Relaxed structures: Zr2AuZn

In Zr2AuZn, every Zn atom was replaced by Cu, Ga or Ag. Each began in the structure of Zr2AuZn, and the atoms and the lattice relaxed within its symmetry.

Zr2AuZn (Pmmm), relaxed in AM05 (VASP):
{"group": "Pmmm", "cell": {"a": 3.08, "b": 4.011, "c": 5.943}, "sites": [["Au", "1f", 0.5, 0.5, 0], ["Zn", "1h", 0.5, 0.5, 0.5], ["Zr", "2q", 0, 0, 0.2535]]}

Zr2AuZn (Pmmm), relaxed in r2SCAN (our DFT code):
{"group": "Pmmm", "cell": {"a": 3.245, "b": 4.041, "c": 5.783}, "sites": [["Au", "1f", 0.5, 0.5, 0], ["Zn", "1h", 0.5, 0.5, 0.5], ["Zr", "2q", 0, 0, 0.2525]]}

Zr2AuZn (Pmmm), relaxed in OFR2 (VASP):
{"group": "Pmmm", "cell": {"a": 3.223, "b": 4.015, "c": 5.744}, "sites": [["Au", "1f", 0.5, 0.5, 0], ["Zn", "1h", 0.5, 0.5, 0.5], ["Zr", "2q", 0, 0, 0.2526]]}

Zr2AuZn (Pmmm), relaxed in HSE06 (our DFT code):
{"group": "Pmmm", "cell": {"a": 3.223, "b": 4.077, "c": 5.796}, "sites": [["Au", "1f", 0.5, 0.5, 0], ["Zn", "1h", 0.5, 0.5, 0.5], ["Zr", "2q", 0, 0, 0.2507]]}

Zr2AuZn (Pmmm), relaxed in HISS+SOC (our DFT code):
{"group": "Pmmm", "cell": {"a": 3.218, "b": 4.041, "c": 5.83}, "sites": [["Au", "1f", 0.5, 0.5, 0], ["Zn", "1h", 0.5, 0.5, 0.5], ["Zr", "2q", 0, 0, 0.2498]]}

Zr2AuCu (P4/mmm), unstable to distortion according to a learned potential, relaxed in PBEsol (our DFT code):
{"group": "P4/mmm", "cell": {"a": 3.362, "c": 6.401}, "sites": [["Au", "1c", 0.5, 0.5, 0], ["Cu", "1d", 0.5, 0.5, 0.5], ["Zr", "2g", 0, 0, 0.2633]]}

Zr2AuCu (started in P4/mmm), unstable to distortion according to a learned potential, relaxed in AM05 (VASP):
{"group": "Pmmm", "cell": {"a": 3.349, "b": 3.365, "c": 6.419}, "sites": [["Au", "1f", 0.5, 0.5, 0], ["Cu", "1h", 0.5, 0.5, 0.5], ["Zr", "2q", 0, 0, 0.2629]]}

Zr2AuCu (started in P4/mmm), unstable to distortion according to a learned potential, relaxed in r2SCAN (our DFT code):
{"group": "Pmmm", "cell": {"a": 3.381, "b": 3.396, "c": 6.476}, "sites": [["Au", "1f", 0.5, 0.5, 0], ["Cu", "1h", 0.5, 0.5, 0.5], ["Zr", "2q", 0, 0, 0.2636]]}

Zr2AuCu (started in P4/mmm), unstable to distortion according to a learned potential, relaxed in OFR2 (VASP):
{"group": "Pmmm", "cell": {"a": 3.365, "b": 3.38, "c": 6.403}, "sites": [["Au", "1f", 0.5, 0.5, 0], ["Cu", "1h", 0.5, 0.5, 0.5], ["Zr", "2q", 0, 0, 0.2631]]}

Zr2AuGa (Pmmm), relaxed in AM05 (VASP):
{"group": "Pmmm", "cell": {"a": 3.109, "b": 4.016, "c": 5.936}, "sites": [["Au", "1f", 0.5, 0.5, 0], ["Ga", "1h", 0.5, 0.5, 0.5], ["Zr", "2q", 0, 0, 0.2533]]}

Zr2AuGa (Pmmm), relaxed in r2SCAN (our DFT code):
{"group": "Pmmm", "cell": {"a": 3.188, "b": 4.031, "c": 5.952}, "sites": [["Au", "1f", 0.5, 0.5, 0], ["Ga", "1h", 0.5, 0.5, 0.5], ["Zr", "2q", 0, 0, 0.2535]]}

Zr2AuGa (Pmmm), relaxed in OFR2 (VASP):
{"group": "Pmmm", "cell": {"a": 3.144, "b": 4.014, "c": 5.926}, "sites": [["Au", "1f", 0.5, 0.5, 0], ["Ga", "1h", 0.5, 0.5, 0.5], ["Zr", "2q", 0, 0, 0.2535]]}

Zr2AuGa (Pmmm), relaxed in HSE06 (our DFT code):
{"group": "Pmmm", "cell": {"a": 3.217, "b": 4.056, "c": 5.852}, "sites": [["Au", "1f", 0.5, 0.5, 0], ["Ga", "1h", 0.5, 0.5, 0.5], ["Zr", "2q", 0, 0, 0.2527]]}

Zr2AuGa (Pmmm), relaxed in HISS+SOC (our DFT code):
{"group": "Pmmm", "cell": {"a": 3.206, "b": 4.029, "c": 5.878}, "sites": [["Au", "1f", 0.5, 0.5, 0], ["Ga", "1h", 0.5, 0.5, 0.5], ["Zr", "2q", 0, 0, 0.2523]]}

Zr2AuAg (Pmmm), relaxed in AM05 (VASP):
{"group": "Pmmm", "cell": {"a": 3.047, "b": 4.164, "c": 5.953}, "sites": [["Ag", "1h", 0.5, 0.5, 0.5], ["Au", "1f", 0.5, 0.5, 0], ["Zr", "2q", 0, 0, 0.2455]]}

Zr2AuAg (Pmmm), relaxed in r2SCAN (our DFT code):
{"group": "Pmmm", "cell": {"a": 3.142, "b": 4.176, "c": 5.968}, "sites": [["Ag", "1h", 0.5, 0.5, 0.5], ["Au", "1f", 0.5, 0.5, 0], ["Zr", "2q", 0, 0, 0.2452]]}

Zr2AuAg (Pmmm), relaxed in OFR2 (VASP):
{"group": "Pmmm", "cell": {"a": 3.08, "b": 4.164, "c": 5.956}, "sites": [["Ag", "1h", 0.5, 0.5, 0.5], ["Au", "1f", 0.5, 0.5, 0], ["Zr", "2q", 0, 0, 0.2457]]}

Zr2AuAg (Pmmm), relaxed in HSE06 (our DFT code) (doubtful: it relaxed to a cell whose proportions differ from the given one's by over 8%):
{"group": "Pmmm", "cell": {"a": 3.243, "b": 4.188, "c": 5.791}, "sites": [["Ag", "1h", 0.5, 0.5, 0.5], ["Au", "1f", 0.5, 0.5, 0], ["Zr", "2q", 0, 0, 0.2452]]}

Zr2AuAg (Pmmm), relaxed in HISS+SOC (our DFT code) (doubtful: it relaxed to a cell whose proportions differ from the given one's by over 8%):
{"group": "Pmmm", "cell": {"a": 3.239, "b": 4.176, "c": 5.795}, "sites": [["Ag", "1h", 0.5, 0.5, 0.5], ["Au", "1f", 0.5, 0.5, 0], ["Zr", "2q", 0, 0, 0.2439]]}

Zr2AuAg (Pmmm), held on the lattice of Zr2AuZn, relaxed in PBEsol (our DFT code):
{"group": "Pmmm", "cell": {"a": 3.084, "b": 4.018, "c": 5.93}, "sites": [["Ag", "1h", 0.5, 0.5, 0.5], ["Au", "1f", 0.5, 0.5, 0], ["Zr", "2q", 0, 0, 0.2464]]}

Zr2AuAg (Pmmm), held on the lattice of Zr2AuZn, relaxed in AM05 (VASP):
{"group": "Pmmm", "cell": {"a": 3.079, "b": 4.014, "c": 5.94}, "sites": [["Ag", "1h", 0.5, 0.5, 0.5], ["Au", "1f", 0.5, 0.5, 0], ["Zr", "2q", 0, 0, 0.2462]]}

Zr2AuAg (Pmmm), held on the lattice of Zr2AuZn, relaxed in r2SCAN (our DFT code):
{"group": "Pmmm", "cell": {"a": 3.246, "b": 4.041, "c": 5.783}, "sites": [["Ag", "1h", 0.5, 0.5, 0.5], ["Au", "1f", 0.5, 0.5, 0], ["Zr", "2q", 0, 0, 0.2465]]}

Zr2AuAg (Pmmm), held on the lattice of Zr2AuZn, relaxed in OFR2 (VASP):
{"group": "Pmmm", "cell": {"a": 3.223, "b": 4.014, "c": 5.744}, "sites": [["Ag", "1h", 0.5, 0.5, 0.5], ["Au", "1f", 0.5, 0.5, 0], ["Zr", "2q", 0, 0, 0.247]]}

Zr2AuAg (Pmmm), held on the lattice of Zr2AuZn, relaxed in HSE06 (our DFT code):
{"group": "Pmmm", "cell": {"a": 3.226, "b": 4.074, "c": 5.796}, "sites": [["Ag", "1h", 0.5, 0.5, 0.5], ["Au", "1f", 0.5, 0.5, 0], ["Zr", "2q", 0, 0, 0.2455]]}

Zr2AuAg (Pmmm), held on the lattice of Zr2AuZn, relaxed in HISS+SOC (our DFT code):
{"group": "Pmmm", "cell": {"a": 3.22, "b": 4.039, "c": 5.832}, "sites": [["Ag", "1h", 0.5, 0.5, 0.5], ["Au", "1f", 0.5, 0.5, 0], ["Zr", "2q", 0, 0, 0.2442]]}
